CoMg3In (P4/mmm)

This crystal was modelled from CoIn4 (Pm-3m) by replacing 75% of the In by Mg in an ordered pattern.

How was it computed?
We optimised the atoms and lattice with plane-wave r2SCAN in our DFT code, keeping the symmetry. We then ran RPA@r2SCAN (VASP) on the result. For comparison we relaxed it with the hybrid HSE06 (our DFT code) and PBEsol (VASP).

Computing times, on virtual CPUs of a shared AMD EPYC server
Method | k-points | One run
r2SCAN (our DFT code) | 7×7×7 | 32 s on 1 CPU
r2SCAN (VASP) | 7×7×7 | not given
PBEsol (VASP) | 7×7×7 | not given
mBEEF (VASP) | 7×7×7 | not given
HSE06 (our DFT code) | 6×6×6 | 54 s on 2 CPUs
RPA@r2SCAN (VASP) | n/a | not given
PBEsol+DMFT (w2dynamics) | 8×8×8 | not given
One run is the wall time to compute the 5-atom cell from scratch, at fixed geometry with those k-points, plus any analysis of its bands, orbitals and charges, which differs between methods. The RPA's time for a cell covers about twenty starts of its program, on the primitive cell and several k-meshes, which count as one run. DMFT's k-points and times are for primitive cells, which can have fewer atoms, and one run covers its bands and all the iterations of its loop.

A machine-learned potential finds that this structure, once disturbed, distorts and gains at least 172 meV per atom. r2SCAN: This metal's shear constants change too much with the k-mesh or smearing to give. The properties listed below are for a state with no moment on Co. The RPA's numerical error is about 5 meV per atom in a crystal with a clear gap and 15 in one without, or at times three times that, so it doesn't resolve smaller differences. Its formation energies count from magnetic elements whose own energies can be 0.1 to 0.2 eV per atom off. HSE06 tends to make a metal's bands too wide and its moments too large, so a GGA is often nearer to measurement. The density of states is a broadened average over interpolated bands, and can be 20% or more from the value at the Fermi level itself.

Where are the atoms?
{"space_group": "P4/mmm (No. 123)", "abc_angstrom": [4.773, 4.773, 4.862], "angles": [90, 90, 90], "sites": [["Co", "1a", 0, 0, 0], ["Mg", "1d", 0.5, 0.5, 0.5], ["Mg", "2f", 0, 0.5, 0], ["In", "1b", 0, 0, 0.5]]}

What does the calculation predict?
Property | r2SCAN | HSE06 | PBEsol | RPA@r2SCAN
Formation energy (eV/atom) | 0.264 | 0.302 | 0.194 | 0.229
Volume per atom (Å³) | 22.15 | 22.08 | 22.06 | n/a
Density of states within 0.4 eV of E_F (states/eV per atom) | 0.49 | 0.37 | 0.53 | n/a

It has no band gap in r2SCAN. It has none in HSE06 either. Dynamical mean-field theory (PBEsol+DMFT in w2dynamics; U = 7.3 eV and J = 0.88 eV on Co d) describes the paramagnet at 600 K. Such results depend on U and J. The paramagnet is a Fermi liquid. It has a mass enhancement of 1.3 and no large unscreened d moment.

What is known of its stability?
At 0 K, PBEsol finds it unstable, with imaginary vibration at the zone centre (down to 67i cm⁻¹). In r2SCAN it is unstable against its elements.